Relaxed structures: GaAlAsSb

In GaAlAsSb, one Ga atom in 12 (site 1 of 4) was replaced by Zn or Cd. All runs used one cell of 48 atoms, in which the atoms and the lattice relaxed.

GaAlAsSb (P3m1), relaxed in PBEsol (VASP):
{"group": "P3m1", "cell": {"a": 4.162, "c": 27.447}, "sites": [["Al", "1a", 0, 0, 0.6279], ["Al", "1a", 0, 0, 0.8634], ["Al", "1c", "2/3", "1/3", 0.7459], ["Al", "1c", "2/3", "1/3", 0.9974], ["As", "1a", 0, 0, 0.2198], ["As", "1a", 0, 0, 0.7181], ["As", "1c", "2/3", "1/3", 0.6005], ["As", "1c", "2/3", "1/3", 0.8361], ["Ga", "1a", 0, 0, 0.1301], ["Ga", "1a", 0, 0, 0.3791], ["Ga", "1c", "2/3", "1/3", 0.2468], ["Ga", "1c", "2/3", "1/3", 0.5107], ["Sb", "1a", 0, 0, 0.4752], ["Sb", "1a", 0, 0, 0.9606], ["Sb", "1c", "2/3", "1/3", 0.0944], ["Sb", "1c", "2/3", "1/3", 0.3438]]}

Zn substituting for Ga (site 1 of 4) in GaAlAsSb (P3m1), 1 in 12, relaxed in PBEsol (VASP):
{"group": "P31m", "cell": {"a": 7.181, "c": 27.559}, "sites": [["Al", "1a", 0, 0, 0.1364], ["Al", "1a", 0, 0, 0.3717], ["Al", "2b", "1/3", "2/3", 0.1368], ["Al", "2b", "1/3", "2/3", 0.3718], ["Al", "3c", 0, 0.3333, 0.254], ["Al", "3c", 0, 0.3344, 0.0022], ["As", "1a", 0, 0, 0.282], ["As", "1a", 0, 0, 0.7798], ["As", "2b", "1/3", "2/3", 0.282], ["As", "2b", "1/3", "2/3", 0.7811], ["As", "3c", 0, 0.3331, 0.3994], ["As", "3c", 0, 0.3331, 0.1643], ["Ga", "1a", 0, 0, 0.6212], ["Ga", "2b", "1/3", "2/3", 0.6201], ["Ga", "2b", "1/3", "2/3", 0.8708], ["Ga", "3c", 0, 0.3319, 0.7533], ["Ga", "3c", 0, 0.3326, 0.4886], ["Sb", "1a", 0, 0, 0.0396], ["Sb", "1a", 0, 0, 0.5254], ["Sb", "2b", "1/3", "2/3", 0.0401], ["Sb", "2b", "1/3", "2/3", 0.5246], ["Sb", "3c", 0, 0.3261, 0.9061], ["Sb", "3c", 0, 0.335, 0.6564], ["Zn", "1a", 0, 0, 0.8669]]}

Cd substituting for Ga (site 1 of 4) in GaAlAsSb (P3m1), 1 in 12, relaxed in PBEsol (VASP):
{"group": "P31m", "cell": {"a": 7.199, "c": 27.651}, "sites": [["Al", "1a", 0, 0, 0.1364], ["Al", "1a", 0, 0, 0.3717], ["Al", "2b", "1/3", "2/3", 0.1385], ["Al", "2b", "1/3", "2/3", 0.3718], ["Al", "3c", 0, 0.3328, 0.2546], ["Al", "3c", 0, 0.3379, 0.0042], ["As", "1a", 0, 0, 0.2823], ["As", "1a", 0, 0, 0.7748], ["As", "2b", "1/3", "2/3", 0.2822], ["As", "2b", "1/3", "2/3", 0.7802], ["As", "3c", 0, 0.3321, 0.1651], ["As", "3c", 0, 0.333, 0.3991], ["Cd", "1a", 0, 0, 0.8675], ["Ga", "1a", 0, 0, 0.6212], ["Ga", "2b", "1/3", "2/3", 0.6186], ["Ga", "2b", "1/3", "2/3", 0.8696], ["Ga", "3c", 0, 0.3318, 0.4882], ["Ga", "3c", 0, 0.3339, 0.7517], ["Sb", "1a", 0, 0, 0.0393], ["Sb", "1a", 0, 0, 0.5252], ["Sb", "2b", "1/3", "2/3", 0.0423], ["Sb", "2b", "1/3", "2/3", 0.5235], ["Sb", "3c", 0, 0.337, 0.655], ["Sb", "3c", 0, 0.344, 0.9084]]}
